Relaxed structures: Hf3S5Te

Sheets with different numbers of (0001) layers were taken from layered Hf3S5Te, stacked as in the bulk. Indices refer to the conventional cell of the ordered crystal (R3). Each sheet stands free in vacuum, and its atoms and in-plane lattice relaxed.

A sheet of Hf3S5Te (R3), 1 layer, relaxed in PBE+D3(BJ) (GPAW):
9
Lattice="6.3472 0 0 -3.1736 5.4969 0 0 0 16.3117" pbc="T T F"
S 2.077 0 6.499
S -1.039 1.799 6.499
S 2.135 3.698 6.499
Hf 4.189 0 7.912
Hf 1.079 1.869 7.912
Hf -2.094 3.628 7.912
S 3.174 1.832 9.357
S 0 3.665 9.357
Te 0 0 9.843

A sheet of Hf3S5Te (R3), 2 layers, relaxed in PBE+D3(BJ) (GPAW):
18
Lattice="6.3367 0 0 -3.1683 5.4877 0 0 0 22.3804" pbc="T T F"
S 2.075 0 6.483
S -1.037 1.797 6.483
S 2.131 3.691 6.483
Hf 4.178 0 7.899
Hf 1.079 1.87 7.899
Hf -2.089 3.618 7.899
S 3.168 1.829 9.358
S 0 3.658 9.357
Te 0 0 9.797
S -1.039 1.866 12.581
S 2.072 3.655 12.581
S -1.033 5.454 12.581
Hf 4.246 0.037 13.996
Hf 1.077 1.793 13.996
Hf 4.182 3.658 13.996
S 0 0 15.442
S 3.168 1.829 15.443
Te 0 3.658 15.928
